Relaxed structures: Sc4IrZn3

One point defect at a time was put into Sc4IrZn3: Zn vacancy (site 1 of 3); Sc-on-Zn antisite (site 1 of 3); Ir vacancy. The perfect cell has 32 atoms. Its lattice was held, and the atoms relaxed.

Sc4IrZn3 (P4/mmm), relaxed in PBEsol:
{"group": "P4/mmm", "cell": {"a": 4.611, "c": 6.554}, "sites": [["Ir", "1a", 0, 0, 0], ["Sc", "4i", 0, 0.5, 0.2431], ["Zn", "1b", 0, 0, 0.5], ["Zn", "1c", 0.5, 0.5, 0], ["Zn", "1d", 0.5, 0.5, 0.5]]}

Sc4IrZn3 (P4/mmm), relaxed in r2SCAN+rVV10+SOC:
{"group": "P4/mmm", "cell": {"a": 4.63, "c": 6.595}, "sites": [["Ir", "1a", 0, 0, 0], ["Sc", "4i", 0, 0.5, 0.2427], ["Zn", "1b", 0, 0, 0.5], ["Zn", "1c", 0.5, 0.5, 0], ["Zn", "1d", 0.5, 0.5, 0.5]]}

A neutral Zn vacancy (site 1 of 3) in Sc4IrZn3 (P4/mmm), 32-atom cell, relaxed in r2SCAN:
{"group": "I4/mmm", "cell": {"a": 9.296, "c": 13.233}, "sites": [["Ir", "4d", 0, 0.5, 0.25], ["Ir", "4e", 0, 0, 0.2531], ["Sc", "16n", 0, 0.2446, 0.1274], ["Sc", "16n", 0, 0.252, 0.3704], ["Zn", "2b", 0, 0, 0.5], ["Zn", "4c", 0, 0.5, 0], ["Zn", "8f", 0.25, 0.25, 0.25], ["Zn", "8h", 0.2463, 0.2463, 0.5]]}

A neutral Zn vacancy (site 1 of 3) in Sc4IrZn3 (P4/mmm), 32-atom cell, relaxed in PBEsol:
{"group": "I4/mmm", "cell": {"a": 9.223, "c": 13.108}, "sites": [["Ir", "4d", 0, 0.5, 0.25], ["Ir", "4e", 0, 0, 0.2534], ["Sc", "16n", 0, 0.2444, 0.1269], ["Sc", "16n", 0, 0.2521, 0.3705], ["Zn", "2b", 0, 0, 0.5], ["Zn", "4c", 0, 0.5, 0], ["Zn", "8f", 0.25, 0.25, 0.25], ["Zn", "8h", 0.2455, 0.2455, 0.5]]}

A neutral Zn vacancy (site 1 of 3) in Sc4IrZn3 (P4/mmm), 32-atom cell, relaxed in r2SCAN+rVV10+SOC:
{"group": "I4/mmm", "cell": {"a": 9.259, "c": 13.19}, "sites": [["Ir", "4d", 0, 0.5, 0.25], ["Ir", "4e", 0, 0, 0.2534], ["Sc", "16n", 0, 0.2443, 0.1271], ["Sc", "16n", 0, 0.2521, 0.3705], ["Zn", "2b", 0, 0, 0.5], ["Zn", "4c", 0, 0.5, 0], ["Zn", "8f", 0.25, 0.25, 0.25], ["Zn", "8h", 0.2461, 0.2461, 0.5]]}

A neutral Sc-on-Zn antisite (site 1 of 3) in Sc4IrZn3 (P4/mmm), 32-atom cell, relaxed in r2SCAN:
{"group": "I4/mmm", "cell": {"a": 9.296, "c": 13.233}, "sites": [["Ir", "4d", 0, 0.5, 0.25], ["Ir", "4e", 0, 0, 0.242], ["Sc", "2a", 0, 0, 0], ["Sc", "16n", 0, 0.2465, 0.3726], ["Sc", "16n", 0, 0.2587, 0.1332], ["Zn", "2b", 0, 0, 0.5], ["Zn", "4c", 0, 0.5, 0], ["Zn", "8f", 0.25, 0.25, 0.25], ["Zn", "8h", 0.2416, 0.2416, 0]]}

A neutral Sc-on-Zn antisite (site 1 of 3) in Sc4IrZn3 (P4/mmm), 32-atom cell, relaxed in PBEsol:
{"group": "I4/mmm", "cell": {"a": 9.223, "c": 13.108}, "sites": [["Ir", "4d", 0, 0.5, 0.25], ["Ir", "4e", 0, 0, 0.2436], ["Sc", "2a", 0, 0, 0], ["Sc", "16n", 0, 0.2469, 0.3727], ["Sc", "16n", 0, 0.2577, 0.1326], ["Zn", "2b", 0, 0, 0.5], ["Zn", "4c", 0, 0.5, 0], ["Zn", "8f", 0.25, 0.25, 0.25], ["Zn", "8h", 0.2427, 0.2427, 0]]}

A neutral Sc-on-Zn antisite (site 1 of 3) in Sc4IrZn3 (P4/mmm), 32-atom cell, relaxed in r2SCAN+rVV10+SOC:
{"group": "I4/mmm", "cell": {"a": 9.259, "c": 13.19}, "sites": [["Ir", "4d", 0, 0.5, 0.25], ["Ir", "4e", 0, 0, 0.2416], ["Sc", "2a", 0, 0, 0], ["Sc", "16n", 0, 0.2465, 0.3726], ["Sc", "16n", 0, 0.2589, 0.1329], ["Zn", "2b", 0, 0, 0.5], ["Zn", "4c", 0, 0.5, 0], ["Zn", "8f", 0.25, 0.25, 0.25], ["Zn", "8h", 0.2418, 0.2418, 0]]}

A neutral Ir vacancy in Sc4IrZn3 (P4/mmm), 32-atom cell, relaxed in r2SCAN:
{"group": "I4/mmm", "cell": {"a": 9.296, "c": 13.233}, "sites": [["Ir", "2b", 0, 0, 0.5], ["Ir", "4c", 0, 0.5, 0], ["Sc", "16n", 0, 0.2509, 0.378], ["Sc", "16n", 0, 0.2532, 0.1214], ["Zn", "4d", 0, 0.5, 0.25], ["Zn", "4e", 0, 0, 0.2523], ["Zn", "8f", 0.25, 0.25, 0.25], ["Zn", "8h", 0.248, 0.248, 0.5]]}

A neutral Ir vacancy in Sc4IrZn3 (P4/mmm), 32-atom cell, relaxed in PBEsol:
{"group": "I4/mmm", "cell": {"a": 9.223, "c": 13.108}, "sites": [["Ir", "2b", 0, 0, 0.5], ["Ir", "4c", 0, 0.5, 0], ["Sc", "16n", 0, 0.2511, 0.3777], ["Sc", "16n", 0, 0.2521, 0.1211], ["Zn", "4d", 0, 0.5, 0.25], ["Zn", "4e", 0, 0, 0.2527], ["Zn", "8f", 0.25, 0.25, 0.25], ["Zn", "8h", 0.2471, 0.2471, 0.5]]}

A neutral Ir vacancy in Sc4IrZn3 (P4/mmm), 32-atom cell, relaxed in r2SCAN+rVV10+SOC:
{"group": "I4/mmm", "cell": {"a": 9.259, "c": 13.19}, "sites": [["Ir", "2b", 0, 0, 0.5], ["Ir", "4c", 0, 0.5, 0], ["Sc", "16n", 0, 0.2513, 0.3778], ["Sc", "16n", 0, 0.2526, 0.1213], ["Zn", "4d", 0, 0.5, 0.25], ["Zn", "4e", 0, 0, 0.2529], ["Zn", "8f", 0.25, 0.25, 0.25], ["Zn", "8h", 0.2474, 0.2474, 0.5]]}
